Relaxed structures: RhPd

Films of RhPd were cut with (0001), (10-10) or (10-11) faces. Each has the bulk's composition, and bare surfaces. Indices refer to the conventional cell of the ordered crystal (P-3m1). On the hexagonal axes of the simpler crystal in which Rh and Pd aren't told apart, (0001) is of the type {0001}, (10-10) is of the type {10-10} and (10-11) is of the type {20-21}. The in-plane lattice was held at the bulk's, and all atoms relaxed.

RhPd (P-3m1), relaxed in r2SCAN:
{"group": "P-3m1", "cell": {"a": 2.719, "c": 8.98}, "sites": [["Pd", "2d", "1/3", "2/3", 0.6298], ["Rh", "2d", "1/3", "2/3", 0.1179]]}

RhPd (P-3m1), relaxed in PBEsol:
{"group": "P-3m1", "cell": {"a": 2.702, "c": 8.906}, "sites": [["Pd", "2d", "1/3", "2/3", 0.6294], ["Rh", "2d", "1/3", "2/3", 0.1186]]}

The (0001) surface of RhPd (P-3m1), 8.9 Å film, relaxed in r2SCAN:
4
Lattice="2.7185 0 0 -1.3593 2.3543 0 0 0 19.5795" pbc="T T F"
Pd 1.359 0.785 6.47
Rh 0 1.57 8.74
Rh 1.359 0.785 10.84
Pd 0 1.57 13.109

The (0001) surface of RhPd (P-3m1), 8.9 Å film, relaxed in PBEsol:
4
Lattice="2.7022 0 0 -1.3511 2.3402 0 0 0 19.5795" pbc="T T F"
Pd 1.351 0.78 6.496
Rh 0 1.56 8.741
Rh 1.351 0.78 10.839
Pd 0 1.56 13.084

The (10-10) surface of RhPd (P-3m1), 9.4 Å film, relaxed in r2SCAN:
16
Lattice="2.7185 0 0 0 8.98 0 0 0 20.8132" pbc="T T F"
Pd 1.359 3.252 6.491
Rh 1.359 7.918 6.698
Pd 0 5.608 7.09
Rh 0 1.066 7.307
Pd 0 3.327 8.863
Rh 0 7.938 8.899
Pd 1.359 5.635 9.533
Rh 1.359 1.102 9.67
Rh 1.359 7.878 11.143
Pd 1.359 3.345 11.28
Rh 0 1.042 11.914
Pd 0 5.653 11.95
Rh 0 7.914 13.507
Pd 0 3.372 13.723
Rh 1.359 1.062 14.115
Pd 1.359 5.728 14.322

The (10-10) surface of RhPd (P-3m1), 9.4 Å film, relaxed in PBEsol:
16
Lattice="2.7022 0 0 0 8.9059 0 0 0 20.8132" pbc="T T F"
Pd 1.351 3.249 6.536
Rh 1.351 7.86 6.704
Pd 0 5.575 7.135
Rh 0 1.072 7.321
Pd 0 3.306 8.879
Rh 0 7.862 8.903
Pd 1.351 5.588 9.551
Rh 1.351 1.094 9.664
Rh 1.351 7.812 11.149
Pd 1.351 3.318 11.262
Rh 0 1.043 11.91
Pd 0 5.6 11.934
Rh 0 7.834 13.493
Pd 0 3.331 13.678
Rh 1.351 1.046 14.109
Pd 1.351 5.657 14.277

The (10-11) surface of RhPd (P-3m1), 9.1 Å film, relaxed in r2SCAN:
16
Lattice="2.7185 0 0 -1.3593 9.2835 0 0 0 21.8967" pbc="T T F"
Pd 0 6.046 6.523
Rh 0 8.443 7.585
Rh 0 1.337 7.732
Pd 0 3.941 8.333
Pd 1.359 6.419 8.824
Rh 1.359 9.066 9.782
Rh 1.359 2.071 9.9
Pd 1.359 4.61 10.778
Pd 0 7.092 11.119
Rh 1.359 0.349 11.997
Rh 0 2.637 12.115
Pd 0 5.283 13.073
Pd 1.359 7.762 13.564
Rh 0 1.083 14.164
Rh 1.359 3.26 14.312
Pd 1.359 5.657 15.373

The (10-11) surface of RhPd (P-3m1), 9.1 Å film, relaxed in PBEsol:
16
Lattice="2.7022 0 0 -1.3511 9.2083 0 0 0 21.8967" pbc="T T F"
Pd 0 5.993 6.558
Rh 0 8.38 7.588
Rh 0 1.341 7.744
Pd 0 3.925 8.375
Pd 1.351 6.375 8.833
Rh 1.351 8.98 9.791
Rh 1.351 2.051 9.899
Pd 1.351 4.579 10.784
Pd 0 7.029 11.112
Rh 1.351 0.349 11.998
Rh 0 2.628 12.106
Pd 0 5.232 13.063
Pd 1.351 7.683 13.521
Rh 0 1.058 14.153
Rh 1.351 3.228 14.308
Pd 1.351 5.615 15.338
